Sn4Si7Ge (Cm)

Sn4Si7Ge was built from SnSi2 (Cm; itself made from Si by substitution) by replacing 12.5% of the Si by Ge in an ordered pattern.

How was it computed?
The geometry is from PBEsol (GPAW, 550 eV cutoff) under symmetry constraints. Single-point runs followed with the hybrid HSE06 (VASP). Values from the machine-learned potential PET-MAD-S 1.6 follow a separate relaxation.

Computing times, on virtual CPUs of a shared server
Method | k-points | One run
PBEsol (GPAW) | 7×4×7 | 9 min on 8 CPUs
HSE06 (VASP) | 4×2×4 | not given
PET-MAD-S 1.6 | n/a | under 1 s on 1 CPU
One run is the wall time to compute the 12-atom cell from scratch, at fixed geometry with those k-points, plus any analysis of its bands, orbitals and charges, which differs between methods.

Where are the atoms?
Monoclinic, Cm (No. 8), with a = 17.942 Å, b = 4.112 Å, c = 8.242 Å, β = 103.3°
Ge 2a (0.8447, 0, 0.924)
Si 2a (0.5868, 0, 0.523), 2a (0.1621, 0, 0.564), 2a (0.9175, 0, 0.713), 2a (0.9230, 0, 0.211), 2a (0.4983, 0, 0.254), 2a (0.2455, 0, 0.385), 2a (0.5742, 0, 0.055)
Sn 2a (0.2517, 0, 0.864), 2a (0.5037, 0, 0.746), 2a (0.8323, 0, 0.418), 2a (0.1602, 0, 0.094)

What is known of its stability?
At 0 K, PET-MAD-S 1.6 finds no imaginary vibration in a supercell of 24 atoms. In PBEsol it is unstable against its elements.

What does the calculation predict?
Method | Band gap (eV) | Formation energy (eV/atom) | Volume per atom (Å³) | Bulk modulus (GPa)
PBEsol | 0.08 | 0.114 | 24.66 | n/a
HSE06 | 0.66 | n/a | n/a | n/a
PET-MAD-S 1.6 | n/a | 0.129 | 24.94 | 65

The PBEsol gap is so narrow that the bands may be crossed or inverted.